Tetragonal Pd5Sn2 from first principles

This crystal was built from Pt5Sn2 (P4/mmm) by replacing Pt by Pd.

We optimised the atoms and lattice with plane-wave PBEsol in our DFT code, keeping the symmetry. For comparison we relaxed it with the hybrid HSE06 (our DFT code), the machine-learned potential MACE-MPA-0 and r2SCAN (our DFT code).

Computing times, on virtual CPUs of a shared AMD EPYC server
Method | k-points | One run
PBEsol (our DFT code) | 9×9×5 | 25 s on 1 CPU
r2SCAN (our DFT code) | 9×9×5 | 20 s on 1 CPU
mBEEF (VASP) | 9×9×5 | not given
HSE06 (our DFT code) | 7×7×4 | 34 s on 4 CPUs
MACE-MPA-0 | n/a | under 1 s on 1 CPU
One run is the wall time to compute the 7-atom cell from scratch, at fixed geometry with those k-points, plus any analysis of its bands, orbitals and charges, which differs between methods.

HSE06 tends to make a metal's bands too wide and its moments too large, so a GGA is often nearer to measurement. The density of states is a broadened average over interpolated bands, and can be 20% or more from the value at the Fermi level itself.

The crystal is tetragonal (P4/mmm). Its primitive cell in fractional coordinates:
a, b, c = 4.031, 4.031, 7.301 Å; α, β, γ = 90°, 90°, 90°
Sn 0 0 0.5
Sn 0.5 0.5 0
Pd 0 0 0
Pd 0 0.5 0.2642
Pd 0 0.5 0.7358
Pd 0.5 0 0.2642
Pd 0.5 0 0.7358

At 0 K, PBEsol finds no imaginary vibration at the zone centre.

Formation energy (eV/atom): PBEsol gives −0.509, HSE06 gives −0.676, MACE-MPA-0 gives −0.475, r2SCAN gives −0.493
Volume per atom (Å³): PBEsol gives 16.95, HSE06 gives 17.22, MACE-MPA-0 gives 17.89, r2SCAN gives 17.29
Bulk modulus (GPa): PBEsol gives 158, HSE06 gives 148, MACE-MPA-0 gives 123, r2SCAN gives 149
Density of states at E_F (states/eV per atom): PBEsol gives 0.18, HSE06 gives 0.19, r2SCAN gives 0.18
Shear modulus (GPa): PBEsol gives 57, HSE06 gives 55, MACE-MPA-0 gives 41, r2SCAN gives 53
Debye temperature from elasticity (K): PBEsol gives 300, HSE06 gives 294, MACE-MPA-0 gives 256, r2SCAN gives 291
Highest phonon at Γ (cm⁻¹): PBEsol gives 220, HSE06 gives 216, MACE-MPA-0 gives 188, r2SCAN gives 213

It has no band gap in PBEsol, and the states at the Fermi level are mainly Pd d and Sn p. It has none in HSE06 either.